Orthorhombic GaAl4As5 from first principles

This crystal was modelled from GaAl4N5 (Imm2; itself made from AlN by substitution) by replacing N by As.

The geometry is from PBEsol (VASP, 520 eV cutoff) under symmetry constraints. Single-point runs followed with the hybrid HSE06@PBE (GPAW). Values from the machine-learned potential MACE-MPA-0+D3(BJ) follow a separate relaxation.

Computing times, on virtual CPUs of a shared server
Method | k-points | One run
PBEsol (VASP) | 6×6×6 | not given
r2SCAN+D3(BJ) (GPAW) | 6×6×6 | 34 min on 4 CPUs
HSE06@PBE (GPAW) | 4×4×4 | 20 min on 4 CPUs
MACE-MPA-0+D3(BJ) | n/a | under 1 s on 1 CPU
One run is the wall time to compute the 10-atom cell from scratch, at fixed geometry with those k-points, plus any analysis of its bands, orbitals and charges, which differs between methods.

The crystal is orthorhombic (Imm2). Its primitive cell in fractional coordinates:
a, b, c = 10.624, 10.624, 10.624 Å; α, β, γ = 158.19°, 38.2°, 149.03°
As 0.8496 0.7497 0.0998
As 0.4504 0.7503 0.7001
As 0.0502 0.7503 0.2999
As 0.6499 0.7497 0.9002
As 0.2494 0.7494 0.5
Al 0.5999 0 0.5999
Al 0.2002 0.0004 0.1998
Al 0.8006 0.0004 0.8002
Al 0.4001 0 0.4001
Ga 0.9999 0.9999 0

Property | Method and value
Band gap (eV) | PBEsol gives 1.33, HSE06@PBE gives 2.07
Formation energy (eV/atom) | PBEsol gives −0.408, MACE-MPA-0+D3(BJ) gives −0.405
Volume per atom (Å³) | PBEsol gives 22.89, MACE-MPA-0+D3(BJ) gives 22.80
Bulk modulus (GPa) | MACE-MPA-0+D3(BJ) gives 87

In PBEsol the gap is nearly direct; the valence edge is mainly As p; the conduction edge is mainly Al p and As s.

The measured band gap is 2.133 eV at 2 K (Purón et al., 1999; on samples of about this composition whose sites are disordered), while HSE06@PBE gives 2.07 eV.

At 0 K, MACE-MPA-0+D3(BJ) finds no imaginary vibration at the zone centre.